Computed properties of Ba4CuO5 (I4/m)

Ba4CuO5 was modelled from Ca4AgO5 (I4/m) by replacing Ag by Cu, then replacing Ca by Ba.

Method
VASP relaxed the cell in r2SCAN, with PBE PAW potentials (O, Cu, Ba_sv_GW), a 520 eV cutoff, Gaussian smearing of 0.1 eV. That geometry also served for the hybrid HSE06 (VASP). A copy was also relaxed with PBEsol (Quantum ESPRESSO) and the machine-learned potential MACE-MPA-0.

Computing times, on virtual CPUs of a shared Intel Xeon server
Method | k-points | One run
r2SCAN (VASP) | 8×8×8 | not given
r2SCAN (GPAW) | 8×8×8 | 23 min on 8 CPUs
PBEsol (Quantum ESPRESSO) | 8×8×8 | not given
HSE06 (VASP) | 4×4×4 | not given
MACE-MPA-0 | n/a | under 1 s on 1 CPU
One run is the wall time to compute the 10-atom cell from scratch, at fixed geometry with those k-points, plus any analysis of its bands, orbitals and charges, which differs between methods.

A machine-learned potential finds that this structure, once disturbed, distorts and gains at least 187 meV per atom. The spins were started parallel, and another order may lie lower.

Structure
The crystal is tetragonal, I4/m (No. 87), with a = 8.187 Å, c = 5.560 Å. Its sites are O 2b (0, 0, 1/2), 8h (0.253, 0.086, 0); Ba 8h (0.209, 0.398, 0); Cu 2a (0, 0, 0). Ba has 6 O at 2.53 to 3.03 Å; Cu has 6 O at 2.19 to 2.78 Å.

Properties
Method | Band gap (eV) | Formation energy (eV/atom) | Spin moment per atom (μB) | Volume per atom (Å³)
r2SCAN | 0.80 | −2.212 | 0.10 | 18.63
HSE06 | 2.81 | n/a | 0.10 | n/a
PBEsol | 0.27 | −1.988 | 0.10 | 18.36
MACE-MPA-0 | n/a | −2.040 | n/a | 19.35

In r2SCAN the valence edge is mainly Cu d and O p; the conduction edge is mainly Cu d. PBEsol+DMFT in the program w2dynamics has no result, as its Monte Carlo chains kept copper's hole in too low an orbital.

Stability
At 0 K, MACE-MPA-0 finds it unstable, with imaginary vibration at the zone centre (down to 200i cm⁻¹).